Tetragonal Sr8CaEuSi6 from first principles

The starting structure is that of Sr9CaSi6 (I4/m), with the Sr on one of its sites replaced by Eu.

VASP relaxed the atoms and the lattice in PBE+U, with PBE PAW potentials (Si, Ca_pv, Sr_sv, Eu), a 520 eV cutoff, Gaussian smearing of 0.1 eV, U = 6 eV on Eu f and 5×5×5 k-points along the computed cell's own vectors. The spins are collinear and spin–orbit coupling is left out, so no moment has an orbital part. An atom's moment is the part within a sphere round it, so the atoms' moments needn't add up to the cell's.

Computing times, on virtual CPUs of a shared Intel Xeon server
Method | k-points | Work | Runs | Total CPU time
PBE+U (VASP) | 5×5×5 | 1 cell of 16 atoms, relaxed | 3 | 7.8 h
A total includes any relaxation, mostly from another method's geometry, and further runs for band edges, spin states, other properties or references, whose cells and meshes can differ.

The PBE+U formation energy is against the pure elements, each relaxed by the same method, and has no fitted corrections. In a test on known compounds, such values lay typically 0.05 eV per atom from measured enthalpies, and over 0.18 in one case of ten. It doesn't show whether the crystal is stable against other compounds.

Property | Method and value
Net spin moment of the 16-atom cell | PBE+U gives 7.37 μB
Formation energy | PBE+U gives −0.411 eV/atom
Volume | PBE+U gives 31.73 Å³ per atom

In PBE+U the state given has parallel spins, and no gap or one of under 0.1 eV. Its spins started with sizes of 7 μB on Eu. The crystal was relaxed from a start with parallel spins. No other order was tried, so the true one is left open. The relaxation kept the symmetry of the atoms and their starting spins. Any distortions of under 0.02 Å were then averaged out.

The crystal is tetragonal (I4/m). Its 16-atom cell in fractional coordinates:
a, b, c = 9.772, 9.772, 9.772 Å; α, β, γ = 131.82°, 131.82°, 70.51°
Si 0.2493 0.2493 0
Si 0.7507 0.7507 0
Si 0.8884 0.3934 0.2818
Si 0.1116 0.6066 0.7182
Si 0.3934 0.1116 0.505
Si 0.6066 0.8884 0.495
Ca 0.5 0.5 0
Sr 0.5386 0.0419 0.8615
Sr 0.1804 0.6771 0.1385
Sr 0.0419 0.1804 0.5033
Sr 0.6771 0.5386 0.4967
Sr 0.4614 0.9581 0.1385
Sr 0.8196 0.3229 0.8615
Sr 0.9581 0.8196 0.4967
Sr 0.3229 0.4614 0.5033
Eu 0 0 0

Spin moments in μB, in the same order of atoms:
PBE+U: −0.01 −0.01 0.00 0.00 0.00 0.00 −0.01 0.01 0.01 0.01 0.01 0.01 0.01 0.01 0.01 6.76